Relaxed structures: MoP

In MoP at 2.5 GPa, every Mo atom was replaced by Ta or W. Each began in the structure of MoP, and the atoms and the lattice relaxed at 2.5 GPa within its symmetry.

TaP (P-6m2), at 2.5 GPa, relaxed in PBEsol (GPAW):
{"group": "P-6m2", "cell": {"a": 3.27, "c": 3.315}, "sites": [["P", "1b", 0, 0, 0.5], ["Ta", "1e", "2/3", "1/3", 0]]}

WP (P-6m2), at 2.5 GPa, relaxed in PBEsol (GPAW):
{"group": "P-6m2", "cell": {"a": 3.201, "c": 3.19}, "sites": [["P", "1b", 0, 0, 0.5], ["W", "1e", "2/3", "1/3", 0]]}
